Computed properties of BAl2As2Sb (Pm)

BAl2As2Sb was derived from GaAl2As2Sb (Pm; itself made from AlAs by substitution) by replacing Ga by B.

We optimised the atoms and lattice with plane-wave HSE06 in our DFT code, keeping the symmetry. We then ran PBEsol+SOC (VASP) on the result. For comparison we relaxed it with r2SCAN (our DFT code).

Computing times, on virtual CPUs of a shared AMD EPYC server
Method | k-points | One run
HSE06 (our DFT code) | 3×5×2 | 70 s on 2 CPUs
r2SCAN (our DFT code) | 3×6×2 | 47 s on 1 CPU
PBEsol+SOC (VASP) | 3×6×2 | not given
mBJ (VASP) | 3×6×2 | not given
B1WC (VASP) | 2×3×1 | not given
One run is the wall time to compute the 12-atom cell from scratch, at fixed geometry with those k-points, plus any analysis of its bands, orbitals and charges, which differs between methods. Semilocal runs correct the energies, forces and stresses of HSE06 (our DFT code) for a coarse k-mesh, and a single run's time leaves them out.

The HSE06 k-mesh is coarse, which can put its gap about 0.05 eV off.

The crystal is monoclinic, Pm (No. 6), with a = 6.858 Å, b = 3.892 Å, c = 9.581 Å, β = 90.4°. Its sites are Al 1a (0.320, 0, 0.342), 1b (0.485, 1/2, 0.996), 1a (0.652, 0, 0.664), 1b (0.845, 1/2, 0.340); B 1a (0.026, 0, 0.991), 1b (0.177, 1/2, 0.669); As 1b (0.167, 1/2, 0.450), 1a (0.305, 0, 0.083), 1b (0.466, 1/2, 0.741), 1a (0.662, 0, 0.409); Sb 1a (0.027, 0, 0.752), 1b (0.868, 1/2, 0.063).

At 0 K, HSE06 finds no imaginary vibration at the zone centre.

Property | Method and value
Band gap (eV) | HSE06 gives 1.48, r2SCAN gives 1.19, PBEsol+SOC gives 0.71
Formation energy (eV/atom) | HSE06 gives −0.244, r2SCAN gives −0.240
Volume per atom (Å³) | HSE06 gives 21.31, r2SCAN gives 21.41
Harmonic-mean hole mass (m_e) | r2SCAN gives 0.23

In HSE06 the gap is indirect. PBEsol in our DFT code disagrees on the formation energy, giving −0.105 eV/atom. MS-PBEl in the program VASP has no result, as its relaxation didn't settle in 14 steps.